Relaxed structures: W4Ag

In W4Ag, every W atom was replaced by Nb, Mo, Ta or Re. Each began in the structure of W4Ag, and the atoms and the lattice relaxed within its symmetry.

Ta4Ag (I4/mmm), held on the lattice of W4Ag, relaxed in PBEsol (VASP):
{"group": "I4/mmm", "cell": {"a": 3.224, "c": 15.374}, "sites": [["Ag", "2a", 0, 0, 0], ["Ta", "4e", 0, 0, 0.2], ["Ta", "4e", 0, 0, 0.4001]]}
